Computed properties of Ga2NTe (R-3m)

Ga2NTe was built from In2NTe (R-3m; itself made from InTe by substitution) by replacing In by Ga.

Structure relaxed by PBE in the program VASP. Relaxed separately: the machine-learned potential PET-OMat-S.

Computing times, on virtual CPUs of a shared server
Method | k-points | One run
PBE (VASP) | 12×12×12 | 3.2 min on 2 CPUs
PET-OMat-S | n/a | under 1 s on 1 CPU
One run is the wall time to compute the 4-atom cell from scratch, at fixed geometry with those k-points, plus any analysis of its bands, orbitals and charges, which differs between methods.

The cell's proportions changed by 35% as it relaxed. A machine-learned potential finds that this structure, once disturbed, distorts and gains at least 379 meV per atom. The density of states is a broadened average over interpolated bands, and can be 20% or more from the value at the Fermi level itself. The Fermi velocity is from interpolated bands, which at times puts it 10 to 20% too low.

The crystal is trigonal (R-3m). Its primitive cell in JSON:
{"lattice_angstrom": [[1.6234, 2.8118, 0.0], [-1.6234, 2.8118, 0.0], [0.0, -1.8746, 7.7589]], "species": ["N", "Ga", "Ga", "Te"], "fractional": [[0.0, 0.0, 0.0], [0.2815, 0.2815, 0.8445], [0.7185, 0.7185, 0.1555], [0.5, 0.5, 0.5]]}

Method | Formation energy (eV/atom) | Volume per atom (Å³) | Density of states at E_F (states/eV per atom) | Mean Fermi velocity (10⁵ m/s)
PBE | 0.281 | 17.71 | 0.39 | 7.5
PET-OMat-S | 0.248 | 17.76 | n/a | n/a

It has no band gap in PBE, and the states at the Fermi level are mainly Te p and Ga s.

At 0 K, PET-OMat-S finds it unstable, with imaginary vibration at the zone centre (down to 283i cm⁻¹). In PBE it is unstable against its elements.